Relaxed structures: RbCdSbBr3Cl3

In RbCdSbBr3Cl3, every Sb atom was replaced by P, As or Bi. Each began in the structure of RbCdSbBr3Cl3, and the atoms and the lattice relaxed within its symmetry.

RbCdSbBr3Cl3 (P1), relaxed in PBEsol (our DFT code):
9
Lattice="6.9911 -0.0001 0 -3.4836 6.0794 0.0046 -0.0209 0.0055 7.3234" pbc="T T T"
Br -1.267 2.215 2.048
Br 2.172 3.921 2.053
Cl -0.996 6.067 2.259
Sb 3.449 2.026 3.677
Cd -0.043 4.062 3.671
Cl 1.272 2.335 5.172
Cl 4.794 3.761 5.166
Br 0.783 6.036 5.405
Rb -3.205 6.082 7.192

RbCdSbBr3Cl3 (P1), relaxed in SOGGA (VASP):
9
Lattice="6.961 0.0021 0.0018 -3.4667 6.0615 0.0028 -0.019 0.0045 7.322" pbc="T T T"
Br -1.257 2.206 2.046
Br 2.173 3.913 2.058
Cl -0.998 6.054 2.261
Sb 3.436 2.019 3.677
Cd -0.042 4.052 3.665
Cl 1.278 2.334 5.171
Cl 4.774 3.738 5.169
Br 0.77 6.02 5.406
Rb -3.185 6.063 7.181

RbCdSbBr3Cl3 (P1), relaxed in r2SCAN (our DFT code):
9
Lattice="7.0294 0.0082 0.0126 -3.4954 6.1374 0.0036 -0.0078 0.0118 7.3665" pbc="T T T"
Br -1.257 2.229 2.057
Br 2.212 3.972 2.075
Cl -1.002 6.132 2.291
Sb 3.479 2.051 3.706
Cd -0.035 4.112 3.693
Cl 1.288 2.367 5.198
Cl 4.813 3.8 5.199
Br 0.799 6.108 5.454
Rb -3.191 6.145 7.231

RbCdSbBr3Cl3 (P1), relaxed in HSE06 (our DFT code):
9
Lattice="7.0861 -0.0005 0.0029 -3.5312 6.1566 -0.0006 -0.0182 0.001 7.467" pbc="T T T"
Br 5.782 2.257 2.118
Br 2.209 3.938 2.127
Cl 2.55 0.004 2.32
Cd -0.049 4.112 3.747
Sb 3.493 2.051 3.752
Cl 1.298 2.341 5.231
Cl 4.839 3.81 5.234
Br 0.805 6.115 5.468
Rb -3.244 6.157 7.349

RbCdSbBr3Cl3 (P1), relaxed in PBE0+SOC (our DFT code):
9
Lattice="7.081 -0.0004 0.0031 -3.5286 6.1543 0.0003 -0.0179 0.0021 7.468" pbc="T T T"
Br 5.779 2.256 2.12
Br 2.207 3.939 2.128
Cl 2.547 0.002 2.321
Cd -0.049 4.112 3.749
Sb 3.491 2.051 3.752
Cl 1.294 2.341 5.232
Cl 4.835 3.811 5.234
Br 0.805 6.113 5.47
Rb -3.237 6.156 7.35

RbCdAsBr3Cl3 (P1), relaxed in r2SCAN (our DFT code):
9
Lattice="6.8259 -0.0254 0.0168 -3.4232 5.9635 -0.0172 -0.0025 -0.0104 7.4472" pbc="T T T"
Br 2.202 3.732 2.12
Br 5.506 2.027 2.201
Cl 2.428 0.052 2.375
As 3.365 1.967 3.745
Cd -0.036 3.978 3.723
Cl 4.548 3.659 5.147
Cl 1.295 2.244 5.194
Br 4.198 0.055 5.434
Rb 0.341 -0.003 7.328

RbCdAsBr3Cl3 (P1), relaxed in HSE06 (our DFT code):
9
Lattice="6.8794 -0.0289 0.0033 -3.4529 5.9858 -0.0152 -0.0174 -0.0162 7.51" pbc="T T T"
Br 5.52 2.067 2.219
Br 2.209 3.723 2.174
Cl 2.472 0.071 2.391
As 3.376 1.972 3.767
Cd -0.057 3.985 3.762
Cl 1.324 2.226 5.204
Cl 4.576 3.652 5.175
Br 4.22 0.043 5.434
Rb 0.312 -0.008 7.395

RbCdAsBr3Cl3 (P1), relaxed in PBE0+SOC (our DFT code):
9
Lattice="6.8741 -0.0291 0.0032 -3.4505 5.983 -0.0145 -0.0176 -0.0154 7.5105" pbc="T T T"
Br 5.516 2.065 2.221
Br 2.207 3.722 2.174
Cl 2.47 0.068 2.391
As 3.373 1.972 3.766
Cd -0.056 3.985 3.765
Cl 1.319 2.226 5.204
Cl 4.57 3.652 5.173
Br 4.216 0.043 5.437
Rb 0.316 -0.007 7.395

RbCdBiBr3Cl3 (P1), relaxed in SOGGA (VASP):
9
Lattice="7.0555 0.0071 0.0001 -3.5094 6.1254 0.0104 -0.0209 0.0125 7.2756" pbc="T T T"
Br -1.258 2.269 2.005
Br 2.16 3.971 2.018
Cl -0.984 6.087 2.225
Bi 3.487 2.05 3.651
Cd -0.038 4.096 3.66
Cl 1.256 2.369 5.164
Cl -2.177 3.802 5.166
Br 0.798 6.061 5.399
Rb -3.238 6.131 7.153

RbCdBiBr3Cl3 (P1), relaxed in r2SCAN (our DFT code):
9
Lattice="7.1202 0.0126 0.0109 -3.537 6.1948 0.0101 -0.01 0.0185 7.3266" pbc="T T T"
Br -1.261 2.282 2.019
Br 2.199 4.025 2.039
Cl -0.993 6.161 2.26
Bi 3.529 2.078 3.682
Cd -0.032 4.149 3.69
Cl 1.267 2.398 5.194
Cl 4.916 3.868 5.2
Br 0.828 6.145 5.445
Rb -3.244 6.206 7.208

RbCdBiBr3Cl3 (P1), relaxed in HSE06 (our DFT code):
9
Lattice="7.174 0.0018 0.0032 -3.573 6.215 0.0071 -0.0181 0.0102 7.4372" pbc="T T T"
Br -1.308 2.307 2.084
Br 2.193 3.992 2.092
Cl -0.974 6.188 2.297
Bi 3.542 2.078 3.737
Cd -0.044 4.15 3.749
Cl 1.272 2.376 5.236
Cl -2.235 3.879 5.236
Br 0.837 6.156 5.467
Rb -3.29 6.22 7.34

RbCdBiBr3Cl3 (P1), relaxed in PBE0+SOC (our DFT code):
9
Lattice="7.1741 0.0045 0.0026 -3.5708 6.2139 0.0156 -0.0187 0.0201 7.4359" pbc="T T T"
Br -1.31 2.311 2.088
Br 2.186 3.994 2.091
Cl -0.966 6.185 2.304
Bi 3.547 2.085 3.734
Cd -0.042 4.156 3.764
Cl 1.262 2.385 5.24
Cl -2.235 3.892 5.237
Br 0.844 6.163 5.477
Rb -3.281 6.227 7.346

RbCdAsBr3Cl3 (P1), held on the lattice of RbCdSbBr3Cl3, relaxed in PBEsol (our DFT code):
9
Lattice="6.9911 -0.0001 0 -3.4836 6.0793 0.0046 -0.021 0.0055 7.3234" pbc="T T T"
Br 5.611 2.194 2.149
Br 2.22 3.791 2.12
Cl 2.556 0.111 2.314
As 3.44 2.03 3.679
Cd -0.052 4.062 3.684
Cl 1.377 2.31 5.103
Cl 4.7 3.712 5.08
Br 4.253 0.049 5.302
Rb -3.188 6.084 7.203

RbCdAsBr3Cl3 (P1), held on the lattice of RbCdSbBr3Cl3, relaxed in r2SCAN (our DFT code):
9
Lattice="7.0319 0.0082 0.0106 -3.4967 6.136 0.0043 -0.0099 0.0116 7.3639" pbc="T T T"
Br 2.251 3.827 2.124
Br 5.654 2.208 2.173
Cl 2.576 0.112 2.339
As 3.473 2.059 3.699
Cd -0.04 4.113 3.717
Cl 1.378 2.342 5.132
Cl 4.716 3.767 5.104
Br 4.293 0.066 5.353
Rb 0.319 0.012 7.244

RbCdAsBr3Cl3 (P1), held on the lattice of RbCdSbBr3Cl3, relaxed in PBE0+SOC (our DFT code):
9
Lattice="7.0824 -0.0004 0.0029 -3.5294 6.1549 0.0006 -0.0181 0.0024 7.4688" pbc="T T T"
Cl 2.693 0.369 2.239
Br 5.635 2.446 2.152
Br 2.206 3.837 2.255
As 3.449 2.047 3.599
Cd -0.071 3.939 4.066
Cl 1.38 2.072 5.124
Br 0.906 6.142 5.224
Cl 4.832 3.812 5.341
Rb -3.355 6.12 7.362
